Relaxed structures: GeSi2

Films of GeSi2 with (100) faces were cut to different thicknesses. Hydrogen caps every broken bond. Indices refer to the conventional cell of the ordered crystal (I-4m2). On the cubic axes of the simpler crystal in which Si and Ge aren't told apart, (100) is of the type {110}. The in-plane lattice was held at the bulk's, and all atoms relaxed.

The (100) surface of GeSi2 (I-4m2), 3.9 Å film, hydrogen-capped, relaxed in PBE (GPAW):
24
Lattice="16.6607 0 0 0 3.939 0 0 0 17.5045" pbc="T T F"
H 8.837 0 6.539
H 14.37 0 6.482
H 0.851 1.97 6.534
H 3.307 0 6.592
H 6.394 1.97 6.596
H 11.968 1.97 6.565
Si 4.19 0 7.812
Ge 9.742 0 7.815
Ge 15.271 0 7.762
Si 5.504 1.97 7.811
Si 11.115 1.97 7.805
Si 16.641 1.97 7.761
Si 2.785 0 9.699
Si 8.31 0 9.744
Si 13.835 0 9.694
Ge 1.412 1.97 9.69
Ge 6.94 1.97 9.743
Si 12.521 1.97 9.692
H 3.637 0 10.939
H 14.724 0 10.908
H 11.637 1.97 10.912
H 9.182 0 10.971
H 0.507 1.97 10.966
H 6.04 1.97 11.022

The (100) surface of GeSi2 (I-4m2), 5.9 Å film, hydrogen-capped, relaxed in PBE (GPAW):
30
Lattice="16.6607 0 0 0 3.939 0 0 0 19.4695" pbc="T T F"
H 8.871 0 6.505
H 14.377 0 6.505
H 3.266 0 6.598
H 0.855 1.97 6.55
H 6.364 1.97 6.555
H 11.999 1.97 6.591
Si 4.171 0 7.804
Ge 9.75 0 7.801
Ge 15.277 0 7.787
Si 5.488 1.97 7.781
Si 11.129 1.97 7.82
Si 16.652 1.97 7.783
Si 2.814 0 9.735
Si 8.311 0 9.735
Si 13.846 0 9.735
Ge 1.409 1.97 9.735
Ge 6.912 1.97 9.735
Si 12.507 1.97 9.735
Si 11.129 1.97 11.649
Si 4.171 0 11.665
Ge 9.75 0 11.669
Ge 15.277 0 11.682
Si 5.488 1.97 11.688
Si 16.652 1.97 11.686
H 3.266 0 12.872
H 0.855 1.97 12.919
H 6.364 1.97 12.914
H 11.999 1.97 12.878
H 8.871 0 12.965
H 14.377 0 12.965

The (100) surface of GeSi2 (I-4m2), 7.9 Å film, hydrogen-capped, relaxed in PBE (GPAW):
36
Lattice="16.6607 0 0 0 3.939 0 0 0 21.4345" pbc="T T F"
H 8.878 0 6.49
H 14.388 0 6.495
H 6.343 1.97 6.549
H 3.251 0 6.621
H 0.861 1.97 6.551
H 12.011 1.97 6.591
Si 4.163 0 7.822
Ge 9.757 0 7.787
Ge 15.281 0 7.783
Si 5.479 1.97 7.784
Si 11.133 1.97 7.815
Si 16.656 1.97 7.784
Si 8.321 0 9.724
Si 13.846 0 9.729
Ge 1.403 1.97 9.747
Ge 6.918 1.97 9.728
Si 12.504 1.97 9.737
Si 2.814 0 9.761
Si 4.174 0 11.697
Ge 9.733 0 11.688
Ge 15.249 0 11.706
Si 5.516 1.97 11.705
Si 11.144 1.97 11.674
Si 16.651 1.97 11.711
Si 2.803 0 13.62
Ge 1.427 1.97 13.648
Si 12.493 1.97 13.613
Si 8.326 0 13.651
Si 13.81 0 13.651
Ge 6.95 1.97 13.652
H 3.681 0 14.844
H 11.581 1.97 14.813
H 9.191 0 14.883
H 14.673 0 14.885
H 0.547 1.97 14.944
H 6.058 1.97 14.94
